Relaxed structures: DyAgSb2

Films of DyAgSb2 were cut with (100) or (101) faces. Each has the bulk's composition, and bare surfaces. The in-plane lattice was held at the bulk's, and all atoms relaxed.

DyAgSb2 (P4/nmm), spin-polarized, relaxed in PBEsol:
{"group": "P4/nmm", "origin": 2, "cell": {"a": 4.305, "c": 10.121}, "sites": [["Ag", "2a", 0.25, 0.75, 0], ["Dy", "2c", 0.25, 0.25, 0.7403], ["Sb", "2b", 0.25, 0.75, 0.5], ["Sb", "2c", 0.25, 0.25, 0.184]]}

DyAgSb2 (P4/nmm), spin-polarized, relaxed in r2SCAN:
{"group": "P4/nmm", "origin": 2, "cell": {"a": 4.309, "c": 10.673}, "sites": [["Ag", "2a", 0.25, 0.75, 0], ["Dy", "2c", 0.25, 0.25, 0.7355], ["Sb", "2b", 0.25, 0.75, 0.5], ["Sb", "2c", 0.25, 0.25, 0.1785]]}

The (101) surface of DyAgSb2 (P4/nmm), 7.9 Å film, spin-polarized, relaxed in PBEsol:
16
Lattice="10.9981 0 0 0 4.3046 0 0 0 20.3997" pbc="T T F"
Sb 8.875 0 6.426
Sb 4.396 0 7.146
Ag 10.094 2.152 7.524
Dy 6.935 2.152 8.073
Dy 1.452 0 8.378
Sb 3.868 2.152 9.032
Ag 9.284 0 9.28
Sb 0.114 2.152 10.095
Sb 6.672 0 10.305
Ag 8.501 2.152 11.119
Sb 2.918 0 11.368
Dy 5.333 2.152 12.022
Dy 10.849 0 12.327
Ag 7.69 0 12.876
Sb 2.39 2.152 13.253
Sb 8.909 2.152 13.974
